Relaxed structures: Tl3SCl

One point defect at a time was put into Tl3SCl: Cl vacancy; Tl vacancy (next to 3 Cl and 1 S); Tl interstitial. The perfect cell has 30 atoms. Its lattice was held, and the atoms relaxed.

A neutral Cl vacancy in Tl3SCl (C2/m), 30-atom cell, relaxed in r2SCAN+rVV10:
29
Lattice="-6.1288 -6.0844 -0.0406 -6.1288 6.0844 -0.0406 1.8397 0 -11.983" pbc="T T T"
Tl -5.83 0 -11.255
Tl -5.842 -4.116 -11.135
Tl -5.842 4.116 -11.135
S -1.685 0 -10.33
S -7.588 -2.045 -10.131
S -7.588 2.045 -10.131
Tl -9.575 0 -9.461
Tl -3.531 -2.067 -9.426
Tl -3.531 2.067 -9.426
Tl -0.444 0 -7.496
Tl -6.584 -1.858 -7.378
Tl -6.584 1.858 -7.378
Cl -3.438 0 -7.014
Cl -3.421 -4.129 -6.832
Cl -3.421 4.129 -6.832
Cl -6.931 -4.09 -5.188
Cl -6.931 4.09 -5.188
Tl -3.808 -2.004 -4.698
Tl -10.409 0 -4.687
Tl -3.808 2.004 -4.698
Tl -6.952 -2.029 -2.721
Tl -6.952 2.029 -2.721
Tl -0.783 0 -2.466
S -8.915 0 -1.942
S -2.664 -2.065 -1.802
S -2.664 2.065 -1.802
Tl -4.583 0 -1.001
Tl -4.539 -4.026 -0.82
Tl -4.539 4.026 -0.82

A neutral Cl vacancy in Tl3SCl (C2/m), 30-atom cell, relaxed in rVV10:
29
Lattice="-6.1428 -6.2637 0.0359 -6.1428 6.2637 0.0359 1.9947 0 -12.1914" pbc="T T T"
Tl -5.674 0 -11.337
Tl -5.688 -4.212 -11.229
Tl -5.688 4.212 -11.229
S -1.48 0 -10.429
S -7.435 -2.088 -10.169
S -7.435 2.088 -10.169
Tl -3.373 -2.125 -9.501
Tl -9.467 0 -9.49
Tl -3.373 2.125 -9.501
Tl -0.357 0 -7.541
Tl -6.525 -1.896 -7.343
Tl -6.525 1.896 -7.343
Cl -3.449 0 -7.08
Cl -3.42 -4.25 -6.944
Cl -3.42 4.25 -6.944
Cl -6.868 -4.176 -5.162
Cl -6.868 4.176 -5.162
Tl -3.786 -2.085 -4.752
Tl -3.786 2.085 -4.752
Tl -10.342 0 -4.661
Tl -6.933 -2.099 -2.68
Tl -6.933 2.099 -2.68
Tl -0.788 0 -2.555
S -8.903 0 -1.917
S -2.681 -2.133 -1.824
S -2.681 2.133 -1.824
Tl -4.581 0 -0.945
Tl -4.536 -4.168 -0.796
Tl -4.536 4.168 -0.796

A neutral Tl vacancy (next to 3 Cl and 1 S) in Tl3SCl (C2/m), 30-atom cell, relaxed in r2SCAN+rVV10:
29
Lattice="-6.1288 -6.0844 -0.0406 -6.1288 6.0844 -0.0406 1.8397 0 -11.983" pbc="T T T"
Tl -5.846 -4.042 -11.187
Tl -5.875 0 -11.174
Tl -5.846 4.042 -11.187
S -7.65 -2.043 -10.333
S -7.65 2.043 -10.333
S -1.447 0 -10.244
Tl -9.637 0 -9.593
Tl -3.488 -1.997 -9.462
Tl -3.488 1.997 -9.462
Tl -6.663 -1.958 -7.284
Tl -6.663 1.958 -7.284
Cl -3.543 -4.086 -7.116
Tl -0.198 0 -7.131
Cl -3.543 4.086 -7.116
Cl -3.411 0 -6.99
Cl -6.948 -3.997 -5.046
Cl -6.948 3.997 -5.046
Cl -6.614 0 -4.932
Tl -3.905 -2.148 -4.79
Tl -3.905 2.148 -4.79
Tl -6.972 -1.979 -2.553
Tl -0.777 0 -2.608
Tl -6.972 1.979 -2.553
S -2.805 -2.008 -1.75
S -8.941 0 -1.761
S -2.805 2.008 -1.75
Tl -4.581 -4.05 -0.927
Tl -4.581 4.05 -0.927
Tl -4.558 0 -0.849

A neutral Tl vacancy (next to 3 Cl and 1 S) in Tl3SCl (C2/m), 30-atom cell, relaxed in rVV10:
29
Lattice="-6.1428 -6.2637 0.0359 -6.1428 6.2637 0.0359 1.9947 0 -12.1914" pbc="T T T"
Tl -5.69 -4.154 -11.292
Tl -5.724 0 -11.267
Tl -5.69 4.154 -11.292
S -7.479 -2.105 -10.352
S -7.479 2.105 -10.352
S -1.239 0 -10.329
Tl -3.33 -2.04 -9.555
Tl -9.511 0 -9.633
Tl -3.33 2.04 -9.555
Cl -3.574 -4.209 -7.251
Tl -6.625 -1.992 -7.276
Tl -6.625 1.992 -7.276
Cl -3.574 4.209 -7.251
Tl -0.091 0 -7.19
Cl -3.406 0 -7.1
Cl -6.848 -4.092 -5.003
Cl -6.848 4.092 -5.003
Tl -3.838 -2.215 -4.845
Cl -6.452 0 -4.836
Tl -3.838 2.215 -4.845
Tl -0.777 0 -2.688
Tl -6.996 -2.035 -2.518
Tl -6.996 2.035 -2.518
S -2.841 -2.059 -1.785
S -2.841 2.059 -1.785
S -8.984 0 -1.696
Tl -4.599 -4.166 -0.889
Tl -4.599 4.166 -0.889
Tl -4.569 0 -0.795

A neutral Tl interstitial in Tl3SCl (C2/m), 30-atom cell, relaxed in r2SCAN+rVV10:
31
Lattice="-6.1288 -6.0844 -0.0406 -6.1288 6.0844 -0.0406 1.8397 0 -11.983" pbc="T T T"
Tl -5.713 -4.091 -11.226
Tl -5.815 0.187 -11.185
Tl -5.831 3.914 -11.159
S -7.332 -2.011 -10.255
S -1.296 0.015 -10.155
S -7.73 2.012 -10.064
Tl -9.6 -0.141 -9.69
Tl -3.517 -1.928 -9.641
Tl -3.145 2.076 -9.549
Tl -5.882 1.946 -7.752
Cl -4.457 -4.142 -7.665
Tl -6.525 -1.84 -7.278
Tl -0.327 -0.302 -7.301
Cl -3.42 -0.263 -6.97
Cl -3.44 4.186 -7.002
Tl -2.175 -2.957 -5.984
Cl -6.947 0.453 -5.115
Cl -6.858 -4.028 -4.981
Tl -10.024 0.392 -4.693
Tl -3.772 1.975 -4.734
Cl -5.907 4.207 -4.366
Tl -4.473 -1.682 -4.182
Tl -7.154 -2.104 -2.39
Tl -6.778 1.94 -2.395
Tl -0.745 0.149 -2.308
S -2.604 -2.02 -1.909
S -8.973 -0.02 -1.875
S -3.006 2.036 -1.741
Tl -4.47 -3.952 -0.845
Tl -4.507 -0.171 -0.789
Tl -4.6 4.137 -0.772

A neutral Tl interstitial in Tl3SCl (C2/m), 30-atom cell, relaxed in rVV10:
31
Lattice="-6.1428 -6.2637 0.0359 -6.1428 6.2637 0.0359 1.9947 0 -12.1914" pbc="T T T"
Tl -5.577 -4.208 -11.309
Tl -5.657 0.168 -11.286
Tl -5.672 4.053 -11.248
S -7.197 -2.067 -10.28
S -1.14 0.01 -10.259
S -7.55 2.079 -10.158
Tl -3.359 -2.004 -9.714
Tl -9.46 -0.122 -9.7
Tl -3.004 2.125 -9.646
Cl -4.391 -4.26 -7.752
Tl -5.772 2.025 -7.774
Tl -6.472 -1.937 -7.278
Tl -0.267 -0.265 -7.347
Cl -3.437 4.328 -7.123
Cl -3.418 -0.286 -7.025
Tl -2.108 -3.041 -6.033
Cl -6.841 0.489 -5.14
Cl -6.723 -4.17 -4.904
Tl -3.693 2.071 -4.798
Tl -9.955 0.358 -4.692
Cl -5.841 4.328 -4.331
Tl -4.485 -1.739 -4.222
Tl -0.762 0.134 -2.357
Tl -6.803 2.017 -2.379
Tl -7.162 -2.16 -2.32
S -2.653 -2.093 -1.888
S -8.992 -0.014 -1.82
S -3.023 2.09 -1.778
Tl -4.5 -4.09 -0.821
Tl -4.532 -0.16 -0.742
Tl -4.611 4.257 -0.749
